Monoclinic CuInSO from first principles

CuInSO was modelled from CuInO2 (R-3m) by replacing 50% of the O by S in an ordered pattern.

We optimised the atoms and lattice with plane-wave r2SCAN in our DFT code, keeping the symmetry. For comparison we relaxed it with the hybrid HSE06 (our DFT code) and PBEsol (our DFT code).

Computing times, on virtual CPUs of a shared AMD EPYC server
Method | k-points | One run
r2SCAN (our DFT code) | 8×4×8 | 82 s on 1 CPU
r2SCAN (VASP) | 8×4×8 | not given
PBEsol (our DFT code) | 8×4×8 | 51 s on 1 CPU
r2SCAN+D3(BJ) (our DFT code) | 8×4×8 | 45 s on 1 CPU
TM (VASP) | 8×4×8 | not given
HSE06 (our DFT code) | 5×3×5 | 61 s on 2 CPUs
DD-r2SCANH (our DFT code) | 4×3×4 | 1.7 min on 1 CPU
RPA@r2SCAN (VASP) | n/a | not given
One run is the wall time to compute the 8-atom cell from scratch, at fixed geometry with those k-points, plus any analysis of its bands, orbitals and charges, which differs between methods. One run of DD-r2SCANH (our DFT code) leaves out the run for its permittivity. Semilocal runs correct the energies, forces and stresses of HSE06 (our DFT code) for a coarse k-mesh, and a single run's time leaves them out. The RPA's time for a cell covers about twenty starts of its program, on the primitive cell and several k-meshes, which count as one run.

The formation energy's elemental references include the S8 molecule. The HSE06 k-mesh is coarse, which can put its gap about 0.05 eV off.

Property | Method and value
Band gap (eV) | r2SCAN gives 0.89, HSE06 gives 1.75, PBEsol gives 0.46
Formation energy (eV/atom) | r2SCAN gives −0.888, HSE06 gives −0.823, PBEsol gives −0.727
Volume per atom (Å³) | r2SCAN gives 17.50, HSE06 gives 17.57, PBEsol gives 17.36
Bulk modulus (GPa) | PBEsol gives 92
Harmonic-mean electron mass (m_e) | r2SCAN gives 0.301, PBEsol gives 0.277
Shear modulus (GPa) | PBEsol gives 20

In r2SCAN the gap is indirect; the valence edge is mainly S p and Cu d. The machine-learned potential MACE-MPA-0+D3(BJ) has no result, as it relaxes the crystal to another structure.

At 0 K, r2SCAN finds no imaginary vibration at the zone centre. Its r2SCAN energy of mixing from CuInO2 and CuInS2 in the R-3m structure is +51 meV/atom. The RPA's numerical error is about 5 meV per atom in a crystal with a clear gap and 15 in one without, or at times three times that, so it doesn't resolve smaller differences. In RPA@r2SCAN (VASP), at the r2SCAN geometry, this crystal's formation energy from the elements is −0.947 eV/atom, and its energy of mixing from CuInO2 and CuInS2 in the R-3m structure is 55.3 meV/atom.

The crystal is monoclinic (C2/m). Its primitive cell in fractional coordinates:
a, b, c = 3.587, 6.085, 6.745 Å; α, β, γ = 99.17°, 74.58°, 90°
S 0.8708 0.0439 0.2585
S 0.6292 0.4561 0.7415
O 0.3223 0.554 0.3554
O 0.1777 0.946 0.6446
Cu 0.0344 0.9927 0.9313
Cu 0.4656 0.5073 0.0687
In 0.25 0.25 0.5
In 0.75 0.75 0.5